Relaxed structures: LaPtGeSi

In LaPtGeSi, every Ge atom was replaced by Ga or Sn. Each began in the structure of LaPtGeSi, and the atoms and the lattice relaxed within its symmetry.

LaPtGeSi (Cmcm), relaxed in PBEsol (our DFT code):
{"group": "Cmcm", "cell": {"a": 4.311, "b": 17.056, "c": 4.323}, "sites": [["Ge", "4c", 0, 0.462, 0.75], ["La", "4c", 0, 0.1087, 0.75], ["Pt", "4c", 0, 0.316, 0.75], ["Si", "4c", 0, 0.2501, 0.25]]}

LaPtGeSi (Cmcm), relaxed in optB86b-vdW (VASP):
{"group": "Cmcm", "cell": {"a": 4.338, "b": 17.223, "c": 4.365}, "sites": [["Ge", "4c", 0, 0.4615, 0.75], ["La", "4c", 0, 0.1091, 0.75], ["Pt", "4c", 0, 0.3153, 0.75], ["Si", "4c", 0, 0.2503, 0.25]]}

LaPtGeSi (Cmcm), relaxed in BEEF-vdW (VASP):
{"group": "Cmcm", "cell": {"a": 4.37, "b": 17.322, "c": 4.389}, "sites": [["Ge", "4c", 0, 0.462, 0.75], ["La", "4c", 0, 0.1093, 0.75], ["Pt", "4c", 0, 0.3149, 0.75], ["Si", "4c", 0, 0.2502, 0.25]]}

LaPtGeSi (Cmcm), relaxed in HSE06 (our DFT code):
{"group": "Cmcm", "cell": {"a": 4.341, "b": 17.198, "c": 4.324}, "sites": [["Ge", "4c", 0, 0.4611, 0.25], ["La", "4c", 0, 0.1093, 0.25], ["Pt", "4c", 0, 0.3154, 0.25], ["Si", "4c", 0, 0.2501, 0.75]]}

LaPtGeSi (Cmcm), relaxed in optB88-vdW (CP2K):
{"group": "Cmcm", "cell": {"a": 4.394, "b": 17.331, "c": 4.415}, "sites": [["Ge", "4c", 0, 0.4611, 0.75], ["La", "4c", 0, 0.1092, 0.75], ["Pt", "4c", 0, 0.3142, 0.75], ["Si", "4c", 0, 0.2503, 0.25]]}

LaPtGaSi (Cmcm), relaxed in BEEF-vdW (VASP):
{"group": "Cmcm", "cell": {"a": 4.39, "b": 17.483, "c": 4.378}, "sites": [["Ga", "4c", 0, 0.462, 0.25], ["La", "4c", 0, 0.1128, 0.25], ["Pt", "4c", 0, 0.3149, 0.25], ["Si", "4c", 0, 0.2498, 0.75]]}

LaPtGaSi (Cmcm), relaxed in HSE06 (our DFT code):
{"group": "Cmcm", "cell": {"a": 4.337, "b": 17.389, "c": 4.337}, "sites": [["Ga", "4c", 0, 0.462, 0.25], ["La", "4c", 0, 0.1127, 0.25], ["Pt", "4c", 0, 0.3153, 0.25], ["Si", "4c", 0, 0.2501, 0.75]]}

LaPtGaSi (Cmcm), relaxed in optB88-vdW (CP2K):
{"group": "Cmcm", "cell": {"a": 4.402, "b": 17.408, "c": 4.387}, "sites": [["Ga", "4c", 0, 0.4622, 0.25], ["La", "4c", 0, 0.111, 0.25], ["Pt", "4c", 0, 0.3149, 0.25], ["Si", "4c", 0, 0.2499, 0.75]]}

LaPtSnSi (Cmcm), relaxed in PBEsol (our DFT code):
{"group": "Cmcm", "cell": {"a": 4.365, "b": 18.145, "c": 4.446}, "sites": [["La", "4c", 0, 0.1203, 0.75], ["Pt", "4c", 0, 0.3081, 0.75], ["Si", "4c", 0, 0.2509, 0.25], ["Sn", "4c", 0, 0.4543, 0.75]]}

LaPtSnSi (Cmcm), relaxed in optB86b-vdW (VASP):
{"group": "Cmcm", "cell": {"a": 4.394, "b": 18.29, "c": 4.477}, "sites": [["La", "4c", 0, 0.1204, 0.75], ["Pt", "4c", 0, 0.3078, 0.75], ["Si", "4c", 0, 0.2509, 0.25], ["Sn", "4c", 0, 0.454, 0.75]]}

LaPtSnSi (Cmcm), relaxed in BEEF-vdW (VASP):
{"group": "Cmcm", "cell": {"a": 4.431, "b": 18.525, "c": 4.51}, "sites": [["La", "4c", 0, 0.1221, 0.75], ["Pt", "4c", 0, 0.3068, 0.75], ["Si", "4c", 0, 0.2509, 0.25], ["Sn", "4c", 0, 0.4538, 0.75]]}

LaPtSnSi (Cmcm), relaxed in HSE06 (our DFT code):
{"group": "Cmcm", "cell": {"a": 4.405, "b": 18.182, "c": 4.462}, "sites": [["La", "4c", 0, 0.1205, 0.75], ["Pt", "4c", 0, 0.3076, 0.75], ["Si", "4c", 0, 0.2508, 0.25], ["Sn", "4c", 0, 0.4543, 0.75]]}

LaPtSnSi (Cmcm), relaxed in optB88-vdW (CP2K):
{"group": "Cmcm", "cell": {"a": 4.458, "b": 18.547, "c": 4.518}, "sites": [["La", "4c", 0, 0.1216, 0.75], ["Pt", "4c", 0, 0.3062, 0.75], ["Si", "4c", 0, 0.2509, 0.25], ["Sn", "4c", 0, 0.4534, 0.75]]}

LaPtSnSi (Cmcm), held on the lattice of LaPtGeSi, relaxed in r2SCAN (our DFT code):
{"group": "Cmcm", "cell": {"a": 4.356, "b": 17.223, "c": 4.342}, "sites": [["La", "4c", 0, 0.1154, 0.25], ["Pt", "4c", 0, 0.3083, 0.25], ["Si", "4c", 0, 0.2499, 0.75], ["Sn", "4c", 0, 0.4559, 0.25]]}

LaPtSnSi (Cmcm), held on the lattice of LaPtGeSi, relaxed in PBEsol (our DFT code):
{"group": "Cmcm", "cell": {"a": 4.311, "b": 17.055, "c": 4.323}, "sites": [["La", "4c", 0, 0.1151, 0.75], ["Pt", "4c", 0, 0.3087, 0.75], ["Si", "4c", 0, 0.2502, 0.25], ["Sn", "4c", 0, 0.4562, 0.75]]}

LaPtSnSi (Cmcm), held on the lattice of LaPtGeSi, relaxed in BEEF-vdW (VASP):
{"group": "Cmcm", "cell": {"a": 4.37, "b": 17.323, "c": 4.39}, "sites": [["La", "4c", 0, 0.1162, 0.75], ["Pt", "4c", 0, 0.3077, 0.75], ["Si", "4c", 0, 0.2504, 0.25], ["Sn", "4c", 0, 0.4558, 0.75]]}

LaPtSnSi (Cmcm), held on the lattice of LaPtGeSi, relaxed in HSE06 (our DFT code):
{"group": "Cmcm", "cell": {"a": 4.342, "b": 17.196, "c": 4.323}, "sites": [["La", "4c", 0, 0.1161, 0.25], ["Pt", "4c", 0, 0.3086, 0.25], ["Si", "4c", 0, 0.2501, 0.75], ["Sn", "4c", 0, 0.4558, 0.25]]}

LaPtSnSi (Cmcm), held on the lattice of LaPtGeSi, relaxed in optB88-vdW (CP2K):
{"group": "Cmcm", "cell": {"a": 4.394, "b": 17.332, "c": 4.415}, "sites": [["La", "4c", 0, 0.1159, 0.75], ["Pt", "4c", 0, 0.3074, 0.75], ["Si", "4c", 0, 0.2504, 0.25], ["Sn", "4c", 0, 0.4559, 0.75]]}
